Relaxed structures: NiTaNb2W4

Biaxial strain was applied to NiTaNb2W4 in the (001) plane. Positive strain is tensile. Indices refer to the conventional cell of the ordered crystal (C2/m). The atoms and the rest of the lattice relaxed, so that the only stress is the imposed one.

NiTaNb2W4 (C2/m), -1% biaxial strain in the (001) plane, relaxed in r2SCAN (VASP):
{"group": "C2/m", "cell": {"a": 5.457, "b": 8.932, "c": 5.538, "beta": 109.5}, "sites": [["Nb", "2a", 0, 0, 0], ["Nb", "2c", 0, 0, 0.5], ["Ni", "2d", 0, 0.5, 0.5], ["Ta", "2b", 0, 0.5, 0], ["W", "8j", 0.2495, 0.2498, 0.749]]}

NiTaNb2W4 (C2/m), -1% biaxial strain in the (001) plane, relaxed in PBEsol (GPAW):
{"group": "C2/m", "cell": {"a": 5.424, "b": 8.863, "c": 5.503, "beta": 109.46}, "sites": [["Nb", "2a", 0, 0, 0], ["Nb", "2c", 0, 0, 0.5], ["Ni", "2d", 0, 0.5, 0.5], ["Ta", "2b", 0, 0.5, 0], ["W", "8j", 0.2497, 0.2498, 0.7489]]}

NiTaNb2W4 (C2/m), -2% biaxial strain in the (001) plane, relaxed in r2SCAN (VASP):
{"group": "C2/m", "cell": {"a": 5.402, "b": 8.842, "c": 5.582, "beta": 109.15}, "sites": [["Nb", "2a", 0, 0, 0], ["Nb", "2c", 0, 0, 0.5], ["Ni", "2d", 0, 0.5, 0.5], ["Ta", "2b", 0, 0.5, 0], ["W", "8j", 0.2495, 0.2498, 0.7484]]}

NiTaNb2W4 (C2/m), -2% biaxial strain in the (001) plane, relaxed in PBEsol (GPAW):
{"group": "C2/m", "cell": {"a": 5.369, "b": 8.774, "c": 5.545, "beta": 109.08}, "sites": [["Nb", "2a", 0, 0, 0], ["Nb", "2c", 0, 0, 0.5], ["Ni", "2d", 0, 0.5, 0.5], ["Ta", "2b", 0, 0.5, 0], ["W", "8j", 0.2498, 0.2497, 0.7483]]}

NiTaNb2W4 (C2/m), -3% biaxial strain in the (001) plane, relaxed in r2SCAN (VASP):
{"group": "C2/m", "cell": {"a": 5.347, "b": 8.752, "c": 5.631, "beta": 108.8}, "sites": [["Nb", "2a", 0, 0, 0], ["Nb", "2c", 0, 0, 0.5], ["Ni", "2d", 0, 0.5, 0.5], ["Ta", "2b", 0, 0.5, 0], ["W", "8j", 0.2495, 0.2498, 0.7476]]}

NiTaNb2W4 (C2/m), -3% biaxial strain in the (001) plane, relaxed in PBEsol (GPAW):
{"group": "C2/m", "cell": {"a": 5.315, "b": 8.684, "c": 5.591, "beta": 108.7}, "sites": [["Nb", "2a", 0, 0, 0], ["Nb", "2c", 0, 0, 0.5], ["Ni", "2d", 0, 0.5, 0.5], ["Ta", "2b", 0, 0.5, 0], ["W", "8j", 0.2498, 0.2497, 0.7476]]}

NiTaNb2W4 (C2/m), -3% biaxial strain in the (001) plane, other dimensions held, relaxed in r2SCAN (VASP):
{"group": "C2/m", "cell": {"a": 5.347, "b": 8.752, "c": 5.479, "beta": 109.3}, "sites": [["Nb", "2a", 0, 0, 0], ["Nb", "2c", 0, 0, 0.5], ["Ni", "2d", 0, 0.5, 0.5], ["Ta", "2b", 0, 0.5, 0], ["W", "8j", 0.2496, 0.25, 0.7484]]}

NiTaNb2W4 (C2/m), -3% biaxial strain in the (001) plane, other dimensions held, relaxed in PBEsol (GPAW):
{"group": "C2/m", "cell": {"a": 5.315, "b": 8.684, "c": 5.445, "beta": 109.3}, "sites": [["Nb", "2a", 0, 0, 0], ["Nb", "2c", 0, 0, 0.5], ["Ni", "2d", 0, 0.5, 0.5], ["Ta", "2b", 0, 0.5, 0], ["W", "8j", 0.2497, 0.25, 0.7483]]}
